Relaxed structures: SnGeSi4N8

A uniaxial stress strained SnGeSi4N8 along [001]. Positive strain is tensile. Indices refer to the conventional cell of the ordered crystal (Pm). The atoms and the rest of the lattice relaxed, so that the only stress is the imposed one.

SnGeSi4N8 (Pm), -3% uniaxial strain along [001], relaxed in PBEsol (Quantum ESPRESSO):
{"group": "Pm", "cell": {"a": 7.664, "b": 3.024, "c": 7.763, "beta": 117.09}, "sites": [["Ge", "1a", 0.7705, 0, 0.1529], ["N", "1a", 0.0352, 0, 0.3513], ["N", "1a", 0.319, 0, 0.9785], ["N", "1a", 0.6271, 0, 0.6777], ["N", "1a", 0.6497, 0, 0.3084], ["N", "1b", 0.0017, 0.5, 0.7336], ["N", "1b", 0.3202, 0.5, 0.2934], ["N", "1b", 0.3242, 0.5, 0.6667], ["N", "1b", 0.7117, 0.5, 0.0049], ["Si", "1a", 0.3993, 0, 0.2283], ["Si", "1b", 0.1768, 0.5, 0.4171], ["Si", "1b", 0.2491, 0.5, 0.8452], ["Si", "1b", 0.5765, 0.5, 0.7526], ["Sn", "1a", 0.8387, 0, 0.5895]]}

SnGeSi4N8 (Pm), -1.5% uniaxial strain along [001], relaxed in PBEsol (Quantum ESPRESSO):
{"group": "Pm", "cell": {"a": 7.758, "b": 3.021, "c": 7.782, "beta": 117.74}, "sites": [["Ge", "1a", 0.1556, 0, 0.7696], ["N", "1a", 0.3112, 0, 0.6508], ["N", "1a", 0.3454, 0, 0.0358], ["N", "1a", 0.6799, 0, 0.6266], ["N", "1a", 0.9777, 0, 0.3206], ["N", "1b", 0.0064, 0.5, 0.7076], ["N", "1b", 0.2938, 0.5, 0.3227], ["N", "1b", 0.6645, 0.5, 0.3236], ["N", "1b", 0.7318, 0.5, 0.0046], ["Si", "1a", 0.2293, 0, 0.4019], ["Si", "1b", 0.4124, 0.5, 0.1761], ["Si", "1b", 0.753, 0.5, 0.5734], ["Si", "1b", 0.8434, 0.5, 0.2501], ["Sn", "1a", 0.5956, 0, 0.8368]]}

SnGeSi4N8 (Pm), +1.5% uniaxial strain along [001], relaxed in PBEsol (Quantum ESPRESSO):
{"group": "Pm", "cell": {"a": 7.754, "b": 3.015, "c": 7.998, "beta": 118.82}, "sites": [["Ge", "1a", 0.3938, 0, 0.2317], ["N", "1a", 0.0584, 0, 0.3736], ["N", "1a", 0.2974, 0, 0.9631], ["N", "1a", 0.6534, 0, 0.6778], ["N", "1a", 0.6649, 0, 0.3478], ["N", "1b", 0.3101, 0.5, 0.2995], ["N", "1b", 0.3376, 0.5, 0.6767], ["N", "1b", 0.7159, 0.5, 0.9913], ["N", "1b", 0.9676, 0.5, 0.6737], ["Si", "1a", 0.8248, 0, 0.5939], ["Si", "1b", 0.1858, 0.5, 0.4314], ["Si", "1b", 0.2283, 0.5, 0.8247], ["Si", "1b", 0.5881, 0.5, 0.749], ["Sn", "1a", 0.7738, 0, 0.1659]]}

SnGeSi4N8 (Pm), +3% uniaxial strain along [001], relaxed in PBEsol (Quantum ESPRESSO):
{"group": "Pm", "cell": {"a": 7.753, "b": 3.011, "c": 7.979, "beta": 117.72}, "sites": [["Ge", "1a", 0.3977, 0, 0.232], ["N", "1a", 0.0606, 0, 0.3732], ["N", "1a", 0.2921, 0, 0.9628], ["N", "1a", 0.6521, 0, 0.6777], ["N", "1a", 0.6674, 0, 0.3475], ["N", "1b", 0.3154, 0.5, 0.3023], ["N", "1b", 0.3359, 0.5, 0.6764], ["N", "1b", 0.7097, 0.5, 0.9901], ["N", "1b", 0.9663, 0.5, 0.6725], ["Si", "1a", 0.8238, 0, 0.5923], ["Si", "1b", 0.1883, 0.5, 0.4329], ["Si", "1b", 0.2246, 0.5, 0.8249], ["Si", "1b", 0.5858, 0.5, 0.7489], ["Sn", "1a", 0.7801, 0, 0.1665]]}

SnGeSi4N8 (Pm), +3% uniaxial strain along [001], other dimensions held, relaxed in PBEsol (Quantum ESPRESSO):
{"group": "Pm", "cell": {"a": 7.806, "b": 3.019, "c": 8.077, "beta": 118.39}, "sites": [["Ge", "1a", 0.3956, 0, 0.23], ["N", "1a", 0.061, 0, 0.3715], ["N", "1a", 0.2939, 0, 0.9613], ["N", "1a", 0.6554, 0, 0.6814], ["N", "1a", 0.6662, 0, 0.3485], ["N", "1b", 0.3138, 0.5, 0.3004], ["N", "1b", 0.3367, 0.5, 0.6753], ["N", "1b", 0.7075, 0.5, 0.9924], ["N", "1b", 0.9665, 0.5, 0.6715], ["Si", "1a", 0.8232, 0, 0.5933], ["Si", "1b", 0.1889, 0.5, 0.4314], ["Si", "1b", 0.2262, 0.5, 0.8228], ["Si", "1b", 0.5878, 0.5, 0.7517], ["Sn", "1a", 0.7774, 0, 0.1685]]}
